Relaxed structures: CuPS3

Hydrostatic pressure was applied to CuPS3. The atoms and the lattice relaxed at each pressure.

CuPS3 (P42/mnm), relaxed in HSE06 (VASP):
{"group": "P4_2/mnm", "cell": {"a": 5.429, "c": 14.853}, "sites": [["Cu", "4d", 0, 0.5, 0.25], ["P", "4e", 0, 0, 0.0956], ["S", "4f", 0.2022, 0.2022, 0], ["S", "8j", 0.2261, 0.7739, 0.163]]}

CuPS3 (P42/mnm), relaxed in r2SCAN (VASP):
{"group": "P4_2/mnm", "cell": {"a": 5.306, "c": 14.899}, "sites": [["Cu", "4d", 0, 0.5, 0.25], ["P", "4e", 0, 0, 0.0955], ["S", "4f", 0.2088, 0.2088, 0], ["S", "8j", 0.2328, 0.7672, 0.163]]}

CuPS3 (P42/mnm), relaxed in GAM (VASP):
{"group": "P4_2/mnm", "cell": {"a": 5.516, "c": 14.869}, "sites": [["Cu", "4d", 0, 0.5, 0.25], ["P", "4e", 0, 0, 0.0936], ["S", "4f", 0.1983, 0.1983, 0], ["S", "8j", 0.2201, 0.7799, 0.1616]]}

CuPS3 (P42/mnm), at 1 GPa, relaxed in HSE06 (VASP):
{"group": "P4_2/mnm", "cell": {"a": 5.314, "c": 14.895}, "sites": [["Cu", "4d", 0, 0.5, 0.25], ["P", "4e", 0, 0, 0.0948], ["S", "4f", 0.2069, 0.2069, 0], ["S", "8j", 0.2316, 0.7684, 0.1611]]}

CuPS3 (P42/mnm), at 1 GPa, relaxed in PBEsol (VASP):
{"group": "P4_2/mnm", "cell": {"a": 5.15, "c": 14.821}, "sites": [["Cu", "4d", 0, 0.5, 0.25], ["P", "4e", 0, 0, 0.0949], ["S", "4f", 0.2172, 0.2172, 0], ["S", "8j", 0.2433, 0.7567, 0.1611]]}

CuPS3 (P42/mnm), at 1 GPa, relaxed in r2SCAN (VASP):
{"group": "P4_2/mnm", "cell": {"a": 5.219, "c": 14.91}, "sites": [["Cu", "4d", 0, 0.5, 0.25], ["P", "4e", 0, 0, 0.095], ["S", "4f", 0.2125, 0.2125, 0], ["S", "8j", 0.2373, 0.7627, 0.1616]]}

CuPS3 (P42/mnm), at 1 GPa, relaxed in GAM (VASP):
{"group": "P4_2/mnm", "cell": {"a": 5.403, "c": 14.883}, "sites": [["Cu", "4d", 0, 0.5, 0.25], ["P", "4e", 0, 0, 0.0928], ["S", "4f", 0.203, 0.203, 0], ["S", "8j", 0.225, 0.775, 0.16]]}

CuPS3 (P42/mnm), at 2 GPa, relaxed in HSE06 (VASP):
{"group": "P4_2/mnm", "cell": {"a": 5.208, "c": 14.929}, "sites": [["Cu", "4d", 0, 0.5, 0.25], ["P", "4e", 0, 0, 0.094], ["S", "4f", 0.2115, 0.2115, 0], ["S", "8j", 0.2368, 0.7632, 0.1594]]}

CuPS3 (P42/mnm), at 2 GPa, relaxed in PBEsol (VASP):
{"group": "P4_2/mnm", "cell": {"a": 5.066, "c": 14.833}, "sites": [["Cu", "4d", 0, 0.5, 0.25], ["P", "4e", 0, 0, 0.0944], ["S", "4f", 0.221, 0.221, 0], ["S", "8j", 0.2481, 0.7519, 0.1596]]}

CuPS3 (P42/mnm), at 2 GPa, relaxed in r2SCAN (VASP):
{"group": "P4_2/mnm", "cell": {"a": 5.137, "c": 14.926}, "sites": [["Cu", "4d", 0, 0.5, 0.25], ["P", "4e", 0, 0, 0.0944], ["S", "4f", 0.216, 0.216, 0], ["S", "8j", 0.2415, 0.7585, 0.1602]]}

CuPS3 (P42/mnm), at 2 GPa, relaxed in GAM (VASP):
{"group": "P4_2/mnm", "cell": {"a": 5.306, "c": 14.891}, "sites": [["Cu", "4d", 0, 0.5, 0.25], ["P", "4e", 0, 0, 0.0922], ["S", "4f", 0.2071, 0.2071, 0], ["S", "8j", 0.2295, 0.7705, 0.1588]]}

CuPS3 (P42/mnm), at 3 GPa, relaxed in HSE06 (VASP):
{"group": "P4_2/mnm", "cell": {"a": 5.128, "c": 14.952}, "sites": [["Cu", "4d", 0, 0.5, 0.25], ["P", "4e", 0, 0, 0.0935], ["S", "4f", 0.2149, 0.2149, 0], ["S", "8j", 0.2409, 0.7591, 0.1582]]}

CuPS3 (P42/mnm), at 3 GPa, relaxed in PBEsol (VASP):
{"group": "P4_2/mnm", "cell": {"a": 4.994, "c": 14.838}, "sites": [["Cu", "4d", 0, 0.5, 0.25], ["P", "4e", 0, 0, 0.094], ["S", "4f", 0.2243, 0.2243, 0], ["S", "8j", 0.2477, 0.2477, 0.3417]]}

CuPS3 (P42/mnm), at 3 GPa, relaxed in r2SCAN (VASP):
{"group": "P4_2/mnm", "cell": {"a": 5.071, "c": 14.934}, "sites": [["Cu", "4d", 0, 0.5, 0.25], ["P", "4e", 0, 0, 0.094], ["S", "4f", 0.219, 0.219, 0], ["S", "8j", 0.2451, 0.7549, 0.1591]]}

CuPS3 (P42/mnm), at 3 GPa, relaxed in GAM (VASP):
{"group": "P4_2/mnm", "cell": {"a": 5.224, "c": 14.891}, "sites": [["Cu", "4d", 0, 0.5, 0.25], ["P", "4e", 0, 0, 0.0916], ["S", "4f", 0.2107, 0.2107, 0], ["S", "8j", 0.2334, 0.7666, 0.1577]]}

CuPS3 (P42/mnm), at 4 GPa, relaxed in HSE06 (VASP):
{"group": "P4_2/mnm", "cell": {"a": 5.054, "c": 14.966}, "sites": [["Cu", "4d", 0, 0.5, 0.25], ["P", "4e", 0, 0, 0.0931], ["S", "4f", 0.2182, 0.2182, 0], ["S", "8j", 0.2449, 0.7551, 0.157]]}

CuPS3 (P42/mnm), at 4 GPa, relaxed in PBEsol (VASP):
{"group": "P4_2/mnm", "cell": {"a": 4.93, "c": 14.84}, "sites": [["Cu", "4d", 0, 0.5, 0.25], ["P", "4e", 0, 0, 0.0936], ["S", "4f", 0.2273, 0.2273, 0], ["S", "8j", 0.2437, 0.2437, 0.3428]]}

CuPS3 (P42/mnm), at 4 GPa, relaxed in GAM (VASP):
{"group": "P4_2/mnm", "cell": {"a": 5.156, "c": 14.888}, "sites": [["Cu", "4d", 0, 0.5, 0.25], ["P", "4e", 0, 0, 0.0912], ["S", "4f", 0.2138, 0.2138, 0], ["S", "8j", 0.2367, 0.7633, 0.1568]]}
